Li2BaCaSb2 (P-3m1)

This crystal was built from Li2BaCaAs2 (P-3m1) by replacing As by Sb.

We optimised the atoms and lattice with plane-wave PBEsol in VASP, keeping the symmetry. We then ran the hybrid HSE06 (VASP) on the result.

Computing times, on virtual CPUs of a shared Intel Xeon server
Method | k-points | One run
PBEsol (VASP) | 7×7×3 | not given
r2SCAN (GPAW) | 7×7×3 | 3.4 min on 2 CPUs
HSE06 (VASP) | 4×4×2 | not given
r2SCANh (VASP) | 4×4×2 | not given
One run is the wall time to compute the 6-atom cell from scratch, at fixed geometry with those k-points, plus any analysis of its bands, orbitals and charges, which differs between methods.

Spin-orbit coupling is left out of the properties listed below, though the crystal holds Sb. For the thermal conductivity, force constants were fitted to randomly displaced supercells, with k-meshes of their own, for the phonons' Boltzmann equation with three-phonon, four-phonon and isotope scattering. The crystal is perfect, ordered and at its 0 K volume, and conduction and scattering by electrons are left out. With PBEsol, half of about 90 measured crystals came within a fifth and nine in ten within a factor of 1.7, not counting the softest and most anharmonic, for which no value is given. Heat that tunnels between modes is added, by Wigner's formula. Where vibrations are sensitive to thermal motion, as here, PBEsol has typically come out a sixth too low. A random alloy can conduct several times less than an ordered one, and tens of times less if its masses differ widely. A learned potential lacks long-range dipole forces, and is typically 10 to 25% from DFT.

{"space_group": "P-3m1 (No. 164)", "abc_angstrom": [4.8, 4.8, 8.119], "angles": [90, 90, 120], "sites": [["Li", "2d", 0.3333, 0.6667, 0.3308], ["Ca", "1b", 0, 0, 0.5], ["Sb", "2d", 0.6667, 0.3333, 0.2788], ["Ba", "1a", 0, 0, 0]]}

At 0 K, PBEsol finds no imaginary vibration at the zone centre.

Band gap (eV): PBEsol gives 0.22, HSE06 gives 0.77
Formation energy (eV/atom): PBEsol gives −0.976
Volume per atom (Å³): PBEsol gives 27.00
Mean lattice thermal conductivity at 300 K (W/(m K)): PBEsol gives 2.07